Trigonal BiIn3O6 from first principles

This crystal was built from GaAl3O6 (R3; itself made from Al2O3 by substitution) by replacing Ga by Bi, then replacing Al by In.

GPAW relaxed the cell in PBE, with GPAW's PBE PAW data sets, plane waves to 800 eV, Gaussian smearing of 0.02 eV. That geometry also served for the hybrid r2SCANh (VASP). A copy was also relaxed with the machine-learned potential SevenNet-0+D3(BJ).

Computing times, on virtual CPUs of a shared server
Method | k-points | One run
PBE (GPAW) | 6×6×6 | 1.9 min on 6 CPUs
r2SCANh (VASP) | 3×3×3 | not given
SevenNet-0+D3(BJ) | n/a | under 1 s on 1 CPU
One run is the wall time to compute the 10-atom cell from scratch, at fixed geometry with those k-points, plus any analysis of its bands, orbitals and charges, which differs between methods.

Spin-orbit coupling is left out of the properties listed below, though the crystal holds Bi. In PBE, the valence edge lies off the points of symmetry and was only roughly located, which at times puts the hole mass 10% or more off.

The crystal is trigonal (R3). Its primitive cell in POSCAR format:
BiIn3O6
1.0
2.8514 1.6462 4.9833
-2.8514 1.6462 4.9833
0 -3.2925 4.9833
O In Bi
6 3 1
Direct
0.2838 0.9504 0.516
0.4416 0.7533 0.0467
0.516 0.2838 0.9504
0.9504 0.516 0.2838
0.0467 0.4416 0.7533
0.7533 0.0467 0.4416
0.3557 0.3557 0.3557
0.1426 0.1426 0.1426
0.6459 0.6459 0.6459
0.8641 0.8641 0.8641

Property | Method and value
Band gap (eV) | PBE gives 1.75, r2SCANh gives 2.81
Formation energy (eV/atom) | PBE gives −1.419, SevenNet-0+D3(BJ) gives −1.573
Volume per atom (Å³) | PBE gives 14.04, SevenNet-0+D3(BJ) gives 13.81
Bulk modulus (GPa) | SevenNet-0+D3(BJ) gives 136
Harmonic-mean electron mass (m_e) | PBE gives 0.881
Harmonic-mean hole mass (m_e) | PBE gives 2.46

In PBE the gap is indirect; the valence edge is mainly O p; the conduction edge is mainly In s and O p.

At 0 K, SevenNet-0+D3(BJ) finds no imaginary vibration in a supercell of 80 atoms.